Orthorhombic NbWPtCu from first principles

NbWPtCu was built from NbWIrCu (Pmm2; itself made from WIr by substitution) by replacing Ir by Pt.

Our DFT code relaxed the cell in r2SCAN, with our DFT code's soft PAW datasets, plane waves to 500 eV, Gaussian smearing of 0.1 eV. That geometry also served for the hybrid HSE06 (our DFT code) and RPA@r2SCAN (VASP). A copy was also relaxed with PBEsol (our DFT code).

Computing times, on virtual CPUs of a shared AMD EPYC server
Method | k-points | One run
r2SCAN (our DFT code) | 15×9×8 | 94 s on 1 CPU
r2SCAN (VASP) | 15×9×8 | not given
PBEsol (our DFT code) | 15×9×8 | 61 s on 1 CPU
MS2 (GPAW) | 15×9×8 | not given
MS-B86bl (VASP) | 15×9×8 | not given
HSE06 (our DFT code) | 12×7×7 | 73 s on 4 CPUs
HSEsol (our DFT code) | 12×7×7 | 67 s on 4 CPUs
RPA@r2SCAN (VASP) | n/a | not given
One run is the wall time to compute the 4-atom cell from scratch, at fixed geometry with those k-points, plus any analysis of its bands, orbitals and charges, which differs between methods. The RPA's time for a cell covers about twenty starts of its program, on the primitive cell and several k-meshes, which count as one run.

The RPA's numerical error is about 5 meV per atom in a crystal with a clear gap and 15 in one without, or at times three times that, so it doesn't resolve smaller differences. The Fermi velocity is from interpolated bands, which at times puts it 10 to 20% too low. HSE06 tends to make a metal's bands too wide and its moments too large, so a GGA is often nearer to measurement. The density of states is a broadened average over interpolated bands, and can be 20% or more from the value at the Fermi level itself.

The crystal is orthorhombic (Pmm2). Its primitive cell in extended XYZ format, in Å:
4
Lattice="2.7312 0 0 0 4.4781 0 0 0 4.9205" pbc="T T T"
Cu 1.366 2.239 1.673
Nb 0 0 0.833
W 0 2.239 4.111
Pt 1.366 0 3.224

Property | Method and value
Formation energy (eV/atom) | r2SCAN gives −0.108, PBEsol gives −0.118, RPA@r2SCAN gives −0.111
Volume per atom (Å³) | r2SCAN gives 15.05, PBEsol gives 14.80
Density of states at E_F (states/eV per atom) | r2SCAN gives 0.65, HSE06 gives 0.52, PBEsol gives 0.70
Highest phonon at Γ (cm⁻¹) | PBEsol gives 235
Mean Fermi velocity (10⁵ m/s) | r2SCAN gives 4.1, HSE06 gives 5.0, PBEsol gives 3.8

It has no band gap in r2SCAN, and the states at the Fermi level are mainly Nb d and W d. It has none in HSE06 or HSEsol either.

At 0 K, PBEsol finds it unstable against strain.